Computed properties of Y4TeSe2 (R-3m)

The starting structure is a calculated one from the Alexandria database (agm005914191).

Method
Our DFT code relaxed the cell in r2SCAN, with our DFT code's soft PAW datasets, plane waves to 500 eV, Gaussian smearing of 0.1 eV. That geometry also served for OFR2 (VASP). A copy was also relaxed with PBEsol (our DFT code) and the machine-learned potential PET-OMat-S.

Computing times, on virtual CPUs of a shared AMD EPYC server
Method | k-points | One run
r2SCAN (our DFT code) | 11×11×11 | 85 s on 2 CPUs
r2SCAN (VASP) | 11×11×11 | not given
PBEsol (our DFT code) | 11×11×11 | 55 s on 2 CPUs
r2SCAN+D3(BJ)-ATM (our DFT code) | 11×11×11 | 48 s on 2 CPUs
OFR2 (VASP) | 11×11×11 | not given
PET-OMat-S | n/a | under 1 s on 1 CPU
One run is the wall time to compute the 7-atom cell from scratch, at fixed geometry with those k-points, plus any analysis of its bands, orbitals and charges, which differs between methods.

OFR2 is an orbital-free form of r2SCAN, made for metals, which takes the density's Laplacian in place of the kinetic energy density. The density of states is a broadened average over interpolated bands, and can be 20% or more from the value at the Fermi level itself. The k-mesh alone can make changes of about 3% in the density of states, so its trend here is hardly resolved.

Properties
Property | r2SCAN | PBEsol | PET-OMat-S | OFR2
Formation energy (eV/atom) | −1.598 | −1.446 | −1.383 | n/a
Bulk modulus (GPa) | n/a | 68 | 62 | n/a
Density of states within 0.4 eV of E_F (states/eV per atom) | 0.57 | 0.61 | n/a | 0.62
Shear modulus (GPa) | n/a | 34 | 31 | n/a

Stability
At 0 K, PBEsol finds no imaginary vibration at the zone centre.

Structure
The crystal is trigonal (R-3m). Its primitive cell in POSCAR format:
Y4TeSe2
1.0
-2.0304 3.5167 0
2.0304 3.5167 0
2.0304 -1.1722 -13.4505
Se Y Te
2 4 1
Direct
0.154 0.423 0.7309
0.846 0.577 0.2691
0.7372 0.1314 0.6057
0.2628 0.8686 0.3943
0.4341 0.2829 0.1512
0.5659 0.7171 0.8488
0 0 0